Zn2Hg4STe5 (P3m1)

Zn2Hg4STe5 was modelled from Cd2Hg4STe5 (P3m1; itself made from HgTe by substitution) by replacing Cd by Zn.

How was it computed?
Structure relaxed by r2SCAN in our DFT code. Also run on that structure: the hybrid PBE0 (VASP).

Computing times, on virtual CPUs of a shared AMD EPYC server
Method | k-points | One run
r2SCAN (our DFT code) | 6×6×1 | 51 s on 1 CPU
r2SCAN+rVV10+SOC (our DFT code) | 6×6×1 | 64 s on 6 CPUs
PBE0 (VASP) | 3×3×1 | not given
One run is the wall time to compute the 12-atom cell from scratch, at fixed geometry with those k-points, plus any analysis of its bands, orbitals and charges, which differs between methods.

Spin-orbit coupling is left out of the properties listed below, though the crystal holds Hg and Te. The formation energy's elemental references include the S8 molecule. PBE0 is a global hybrid on PBE. PBE0 typically makes a semiconductor's gap 0.5 eV too wide.

What does the calculation predict?
Band gap (eV): r2SCAN gives 0.00, PBE0 gives 0.54
Formation energy (eV/atom): r2SCAN gives −0.314
Volume per atom (Å³): r2SCAN gives 31.47

It has no band gap in r2SCAN. The hybrid HSE06 in our DFT code has no result, as its electronic state failed the program's own checks. The hybrid HSE06 in the program VASP has no result, as it failed a test of convergence.

What is known of its stability?
At 0 K, r2SCAN finds no imaginary vibration at the zone centre, though the machine-learned potential PET-OMAD-S finds a vibration that is very soft or unstable.

Where are the atoms?
data_Zn2Hg4STe5
_symmetry_space_group_name_H-M 'P3m1'
_symmetry_Int_Tables_number 156
_cell_length_a 4.459
_cell_length_b 4.459
_cell_length_c 21.927
_cell_angle_alpha 90
_cell_angle_beta 90
_cell_angle_gamma 120
loop_
_atom_site_label
_atom_site_fract_x
_atom_site_fract_y
_atom_site_fract_z
S1 0 0 0.6116
Zn1 0.6667 0.3333 0.3477
Zn2 0 0 0.5059
Te1 0 0 0.1305
Te2 0.3333 0.6667 0.3102
Te3 0.6667 0.3333 0.4681
Te4 0.3333 0.6667 0.7728
Te5 0.6667 0.3333 0.9515
Hg1 0 0 0.0028
Hg2 0.3333 0.6667 0.1822
Hg3 0.3333 0.6667 0.6433
Hg4 0.6667 0.3333 0.8235